Relaxed structures: ZnSnO2

In ZnSnO2, every Zn atom was replaced by Cu or Cd. Each began in the structure of ZnSnO2, and the atoms and the lattice relaxed within its symmetry.

ZnSnO2 (P4/nmm), unstable to distortion according to a learned potential, relaxed in PBEsol (GPAW):
{"group": "P4/nmm", "origin": 2, "cell": {"a": 3.903, "c": 8.672}, "sites": [["O", "2a", 0.25, 0.75, 0], ["O", "2b", 0.25, 0.75, 0.5], ["Sn", "2c", 0.25, 0.25, 0.6285], ["Zn", "2c", 0.25, 0.25, 0.9515]]}

CuSnO2 (P4/nmm), relaxed in PBEsol (GPAW):
{"group": "P4/nmm", "origin": 2, "cell": {"a": 3.804, "c": 8.727}, "sites": [["Cu", "2c", 0.25, 0.25, 0.947], ["O", "2a", 0.25, 0.75, 0], ["O", "2b", 0.25, 0.75, 0.5], ["Sn", "2c", 0.25, 0.25, 0.6321]]}

CdSnO2 (P4/nmm), unstable to distortion according to a learned potential, relaxed in PBEsol (GPAW):
{"group": "P4/nmm", "origin": 2, "cell": {"a": 4.087, "c": 9.254}, "sites": [["Cd", "2c", 0.25, 0.25, 0.9197], ["O", "2a", 0.25, 0.75, 0], ["O", "2b", 0.25, 0.75, 0.5], ["Sn", "2c", 0.25, 0.25, 0.6098]]}

CdSnO2 (P4/nmm), held on the lattice of ZnSnO2, relaxed in PBEsol (GPAW):
{"group": "P4/nmm", "origin": 2, "cell": {"a": 3.903, "c": 8.675}, "sites": [["Cd", "2c", 0.25, 0.25, 0.9081], ["O", "2a", 0.25, 0.75, 0], ["O", "2b", 0.25, 0.75, 0.5], ["Sn", "2c", 0.25, 0.25, 0.6149]]}
